Relaxed structures: TaNb2WO8

In TaNb2WO8, every Nb atom was replaced by Mo or Ir. Each began in the structure of TaNb2WO8, and the atoms and the lattice relaxed within its symmetry.

TaNb2WO8 (Cmm2), relaxed in r2SCAN (VASP):
{"group": "Cmm2", "cell": {"a": 6.96, "b": 6.999, "c": 5.749}, "sites": [["Nb", "2a", 0, 0, 0.9905], ["Nb", "2b", 0, 0.5, 0.2681], ["O", "4d", 0.209, 0, 0.2535], ["O", "4d", 0.2177, 0, 0.7518], ["O", "4e", 0, 0.2793, 0.5094], ["O", "4e", 0, 0.2953, 0.994], ["Ta", "2a", 0, 0, 0.4974], ["W", "2b", 0, 0.5, 0.7268]]}

TaNb2WO8 (Cmm2), relaxed in LDA (VASP):
{"group": "Cmm2", "cell": {"a": 6.937, "b": 6.959, "c": 5.712}, "sites": [["Nb", "2a", 0, 0, 0.993], ["Nb", "2b", 0, 0.5, 0.2691], ["O", "4d", 0.2096, 0, 0.2515], ["O", "4d", 0.2162, 0, 0.7444], ["O", "4e", 0, 0.2801, 0.5158], ["O", "4e", 0, 0.2966, 0.9927], ["Ta", "2a", 0, 0, 0.495], ["W", "2b", 0, 0.5, 0.7342]]}

TaIr2WO8 (Cmm2), relaxed in PBEsol (Quantum ESPRESSO):
{"group": "Cmm2", "cell": {"a": 6.567, "b": 6.632, "c": 6.147}, "sites": [["Ir", "2a", 0, 0, 0.9966], ["Ir", "2b", 0, 0.5, 0.7521], ["O", "4d", 0.1942, 0.5, 0.4916], ["O", "4d", 0.1948, 0.5, 0.0079], ["O", "4e", 0, 0.1994, 0.2574], ["O", "4e", 0, 0.2031, 0.7398], ["Ta", "2a", 0, 0, 0.517], ["W", "2b", 0, 0.5, 0.2412]]}

TaIr2WO8 (Cmm2), relaxed in LDA (VASP):
{"group": "Cmm2", "cell": {"a": 6.516, "b": 6.587, "c": 6.148}, "sites": [["Ir", "2a", 0, 0, 0.9962], ["Ir", "2b", 0, 0.5, 0.7527], ["O", "4d", 0.193, 0.5, 0.4925], ["O", "4d", 0.1949, 0.5, 0.0077], ["O", "4e", 0, 0.1984, 0.2567], ["O", "4e", 0, 0.2027, 0.7399], ["Ta", "2a", 0, 0, 0.5163], ["W", "2b", 0, 0.5, 0.2413]]}

TaIr2WO8 (Cmm2), held on the lattice of TaNb2WO8, relaxed in r2SCAN (VASP):
{"group": "Cmm2", "cell": {"a": 6.961, "b": 6.998, "c": 5.748}, "sites": [["Ir", "2a", 0, 0, 0.9933], ["Ir", "2b", 0, 0.5, 0.2425], ["O", "4d", 0.2017, 0, 0.2594], ["O", "4d", 0.2156, 0, 0.7391], ["O", "4e", 0, 0.2888, 0.9856], ["O", "4e", 0, 0.2986, 0.5116], ["Ta", "2a", 0, 0, 0.5006], ["W", "2b", 0, 0.5, 0.7721]]}

TaIr2WO8 (Cmm2), held on the lattice of TaNb2WO8, relaxed in PBEsol (Quantum ESPRESSO):
{"group": "Cmm2", "cell": {"a": 6.948, "b": 6.982, "c": 5.706}, "sites": [["Ir", "2a", 0, 0, 0.0016], ["Ir", "2b", 0, 0.5, 0.2396], ["O", "4d", 0.2095, 0, 0.2601], ["O", "4d", 0.2111, 0, 0.7426], ["O", "4e", 0, 0.2864, 0.9876], ["O", "4e", 0, 0.2995, 0.5083], ["Ta", "2a", 0, 0, 0.4897], ["W", "2b", 0, 0.5, 0.7718]]}

TaIr2WO8 (Cmm2), held on the lattice of TaNb2WO8, relaxed in LDA (VASP):
{"group": "Cmm2", "cell": {"a": 6.937, "b": 6.959, "c": 5.712}, "sites": [["Ir", "2a", 0, 0, 0.0016], ["Ir", "2b", 0, 0.5, 0.2393], ["O", "4d", 0.2093, 0, 0.2602], ["O", "4d", 0.2106, 0, 0.7427], ["O", "4e", 0, 0.2862, 0.9876], ["O", "4e", 0, 0.3002, 0.508], ["Ta", "2a", 0, 0, 0.4904], ["W", "2b", 0, 0.5, 0.7716]]}
